Relaxed structures: LiZnAs

In LiZnAs, every Zn atom was replaced by Mg, Cd or Hg. Each began in the structure of LiZnAs, and the atoms and the lattice relaxed within its symmetry.

LiZnAs (F-43m), relaxed in PBEsol (GPAW):
{"group": "F-43m", "cell": {"a": 5.89}, "sites": [["As", "4a", 0, 0, 0], ["Li", "4d", 0.25, 0.25, 0.75], ["Zn", "4c", 0.25, 0.25, 0.25]]}

LiZnAs (F-43m), relaxed in r2SCAN+rVV10 (VASP):
{"group": "F-43m", "cell": {"a": 5.892}, "sites": [["As", "4a", 0, 0, 0], ["Li", "4d", 0.25, 0.25, 0.75], ["Zn", "4c", 0.25, 0.25, 0.25]]}

LiZnAs (F-43m), relaxed in PBEsol+D3 (SIESTA):
{"group": "F-43m", "cell": {"a": 5.842}, "sites": [["As", "4a", 0, 0, 0], ["Li", "4d", 0.25, 0.25, 0.75], ["Zn", "4c", 0.25, 0.25, 0.25]]}

LiMgAs (F-43m), relaxed in PBEsol (GPAW):
{"group": "F-43m", "cell": {"a": 6.163}, "sites": [["As", "4a", 0, 0, 0], ["Li", "4d", 0.25, 0.25, 0.75], ["Mg", "4c", 0.25, 0.25, 0.25]]}

LiMgAs (F-43m), relaxed in LDA (Quantum ESPRESSO):
{"group": "F-43m", "cell": {"a": 6.078}, "sites": [["As", "4a", 0, 0, 0], ["Li", "4d", 0.25, 0.25, 0.75], ["Mg", "4c", 0.25, 0.25, 0.25]]}

LiMgAs (F-43m), relaxed in r2SCAN+rVV10 (VASP):
{"group": "F-43m", "cell": {"a": 6.148}, "sites": [["As", "4a", 0, 0, 0], ["Li", "4d", 0.25, 0.25, 0.75], ["Mg", "4c", 0.25, 0.25, 0.25]]}

LiMgAs (F-43m), relaxed in PBEsol+D3 (SIESTA):
{"group": "F-43m", "cell": {"a": 6.132}, "sites": [["As", "4a", 0, 0, 0], ["Li", "4d", 0.25, 0.25, 0.75], ["Mg", "4c", 0.25, 0.25, 0.25]]}

LiCdAs (F-43m), relaxed in PBEsol (GPAW):
{"group": "F-43m", "cell": {"a": 6.233}, "sites": [["As", "4a", 0, 0, 0], ["Cd", "4c", 0.25, 0.25, 0.25], ["Li", "4d", 0.25, 0.25, 0.75]]}

LiCdAs (F-43m), relaxed in r2SCAN+rVV10 (VASP):
{"group": "F-43m", "cell": {"a": 6.261}, "sites": [["As", "4a", 0, 0, 0], ["Cd", "4c", 0.25, 0.25, 0.25], ["Li", "4d", 0.25, 0.25, 0.75]]}

LiCdAs (F-43m), relaxed in PBEsol+D3 (SIESTA):
{"group": "F-43m", "cell": {"a": 6.192}, "sites": [["As", "4a", 0, 0, 0], ["Cd", "4c", 0.25, 0.25, 0.25], ["Li", "4d", 0.25, 0.25, 0.75]]}

LiHgAs (F-43m), relaxed in r2SCAN+rVV10 (VASP):
{"group": "F-43m", "cell": {"a": 6.29}, "sites": [["As", "4a", 0, 0, 0], ["Hg", "4c", 0.25, 0.25, 0.25], ["Li", "4d", 0.25, 0.25, 0.75]]}

LiHgAs (F-43m), relaxed in PBEsol+D3 (SIESTA):
{"group": "F-43m", "cell": {"a": 6.226}, "sites": [["As", "4a", 0, 0, 0], ["Hg", "4c", 0.25, 0.25, 0.25], ["Li", "4d", 0.25, 0.25, 0.75]]}

LiCdAs (F-43m), held on the lattice of LiZnAs, relaxed in PBEsol (GPAW):
{"group": "F-43m", "cell": {"a": 5.89}, "sites": [["As", "4a", 0, 0, 0], ["Cd", "4c", 0.25, 0.25, 0.25], ["Li", "4d", 0.25, 0.25, 0.75]]}

LiCdAs (F-43m), held on the lattice of LiZnAs, relaxed in r2SCAN+rVV10 (VASP):
{"group": "F-43m", "cell": {"a": 5.892}, "sites": [["As", "4a", 0, 0, 0], ["Cd", "4c", 0.25, 0.25, 0.25], ["Li", "4d", 0.25, 0.25, 0.75]]}

LiCdAs (F-43m), held on the lattice of LiZnAs, relaxed in PBEsol+D3 (SIESTA):
{"group": "F-43m", "cell": {"a": 5.842}, "sites": [["As", "4a", 0, 0, 0], ["Cd", "4c", 0.25, 0.25, 0.25], ["Li", "4d", 0.25, 0.25, 0.75]]}
